Relaxed structures: Li3N

A uniaxial stress strained Li3N along [1-100]. Positive strain is tensile. The atoms and the rest of the lattice relaxed, so that the only stress is the imposed one.

Li3N (P63/mmc), relaxed in PBE+D4 (VASP):
{"group": "P6_3/mmc", "cell": {"a": 3.531, "c": 6.273}, "sites": [["Li", "2b", 0, 0, 0.25], ["Li", "4f", "1/3", "2/3", 0.5763], ["N", "2c", "1/3", "2/3", 0.25]]}

Li3N (P63/mmc), relaxed in WC (SIESTA):
{"group": "P6_3/mmc", "cell": {"a": 3.576, "c": 6.358}, "sites": [["Li", "2b", 0, 0, 0.25], ["Li", "4f", "1/3", "2/3", 0.5755], ["N", "2c", "1/3", "2/3", 0.25]]}

Li3N (P63/mmc), -3% uniaxial strain along [1-100], relaxed in PBEsol (Quantum ESPRESSO):
{"group": "Cmcm", "cell": {"a": 3.56, "b": 5.921, "c": 6.283}, "sites": [["Li", "4c", 0, 0.0069, 0.75], ["Li", "8f", 0, 0.3335, 0.0776], ["N", "4c", 0, 0.3418, 0.75]]}

Li3N (P63/mmc), -3% uniaxial strain along [1-100], relaxed in PBE+D4 (VASP):
{"group": "Cmcm", "cell": {"a": 3.568, "b": 5.933, "c": 6.289}, "sites": [["Li", "4c", 0, 0.0069, 0.75], ["Li", "8f", 0, 0.3336, 0.0774], ["N", "4c", 0, 0.3419, 0.75]]}

Li3N (P63/mmc), -3% uniaxial strain along [1-100], relaxed in WC (SIESTA):
{"group": "Cmcm", "cell": {"a": 3.614, "b": 6.008, "c": 6.377}, "sites": [["Li", "4c", 0, 0.007, 0.75], ["Li", "8f", 0, 0.3334, 0.0765], ["N", "4c", 0, 0.3419, 0.75]]}

Li3N (P63/mmc), -1.5% uniaxial strain along [1-100], relaxed in PBEsol (Quantum ESPRESSO):
{"group": "Cmcm", "cell": {"a": 3.543, "b": 6.012, "c": 6.274}, "sites": [["Li", "4c", 0, 0.0037, 0.75], ["Li", "8f", 0, 0.3336, 0.0771], ["N", "4c", 0, 0.3379, 0.75]]}

Li3N (P63/mmc), -1.5% uniaxial strain along [1-100], relaxed in PBE+D4 (VASP):
{"group": "Cmcm", "cell": {"a": 3.551, "b": 6.025, "c": 6.28}, "sites": [["Li", "4c", 0, 0.0037, 0.75], ["Li", "8f", 0, 0.3336, 0.0768], ["N", "4c", 0, 0.338, 0.75]]}

Li3N (P63/mmc), -1.5% uniaxial strain along [1-100], relaxed in WC (SIESTA):
{"group": "Cmcm", "cell": {"a": 3.596, "b": 6.101, "c": 6.366}, "sites": [["Li", "4c", 0, 0.0036, 0.75], ["Li", "8f", 0, 0.3335, 0.076], ["N", "4c", 0, 0.3378, 0.75]]}

Li3N (P63/mmc), +1.5% uniaxial strain along [1-100], relaxed in PBEsol (Quantum ESPRESSO):
{"group": "Cmcm", "cell": {"a": 3.502, "b": 6.196, "c": 6.264}, "sites": [["Li", "4c", 0, 0.0041, 0.75], ["Li", "8f", 0, 0.3328, 0.5761], ["N", "4c", 0, 0.328, 0.25]]}

Li3N (P63/mmc), +1.5% uniaxial strain along [1-100], relaxed in PBE+D4 (VASP):
{"group": "Cmcm", "cell": {"a": 3.509, "b": 6.208, "c": 6.27}, "sites": [["Li", "4c", 0, 0.0042, 0.75], ["Li", "8f", 0, 0.3327, 0.5758], ["N", "4c", 0, 0.3279, 0.25]]}

Li3N (P63/mmc), +1.5% uniaxial strain along [1-100], relaxed in WC (SIESTA):
{"group": "Cmcm", "cell": {"a": 3.553, "b": 6.287, "c": 6.353}, "sites": [["Li", "4c", 0, 0.0041, 0.75], ["Li", "8f", 0, 0.3329, 0.575], ["N", "4c", 0, 0.3282, 0.25]]}

Li3N (P63/mmc), +3% uniaxial strain along [1-100], relaxed in PBEsol (Quantum ESPRESSO):
{"group": "Cmcm", "cell": {"a": 3.478, "b": 6.287, "c": 6.262}, "sites": [["Li", "4c", 0, 0.0086, 0.75], ["Li", "8f", 0, 0.332, 0.5756], ["N", "4c", 0, 0.3219, 0.25]]}

Li3N (P63/mmc), +3% uniaxial strain along [1-100], relaxed in PBE+D4 (VASP):
{"group": "Cmcm", "cell": {"a": 3.485, "b": 6.3, "c": 6.269}, "sites": [["Li", "4c", 0, 0.0087, 0.75], ["Li", "8f", 0, 0.3318, 0.5754], ["N", "4c", 0, 0.3217, 0.25]]}

Li3N (P63/mmc), +3% uniaxial strain along [1-100], relaxed in WC (SIESTA):
{"group": "Cmcm", "cell": {"a": 3.53, "b": 6.38, "c": 6.351}, "sites": [["Li", "4c", 0, 0.0084, 0.75], ["Li", "8f", 0, 0.3323, 0.5745], ["N", "4c", 0, 0.3226, 0.25]]}

Li3N (P63/mmc), +3% uniaxial strain along [1-100], other dimensions held, relaxed in PBEsol (Quantum ESPRESSO):
{"group": "Cmcm", "cell": {"a": 3.524, "b": 6.287, "c": 6.268}, "sites": [["Li", "4c", 0, 0.0061, 0.75], ["Li", "8f", 0, 0.3323, 0.575], ["N", "4c", 0, 0.3252, 0.25]]}

Li3N (P63/mmc), +3% uniaxial strain along [1-100], other dimensions held, relaxed in PBE+D4 (VASP):
{"group": "Cmcm", "cell": {"a": 3.531, "b": 6.3, "c": 6.273}, "sites": [["Li", "4c", 0, 0.0061, 0.75], ["Li", "8f", 0, 0.3322, 0.5748], ["N", "4c", 0, 0.3251, 0.25]]}

Li3N (P63/mmc), +3% uniaxial strain along [1-100], other dimensions held, relaxed in WC (SIESTA):
{"group": "Cmcm", "cell": {"a": 3.576, "b": 6.38, "c": 6.358}, "sites": [["Li", "4c", 0, 0.0059, 0.75], ["Li", "8f", 0, 0.3325, 0.5739], ["N", "4c", 0, 0.3257, 0.25]]}
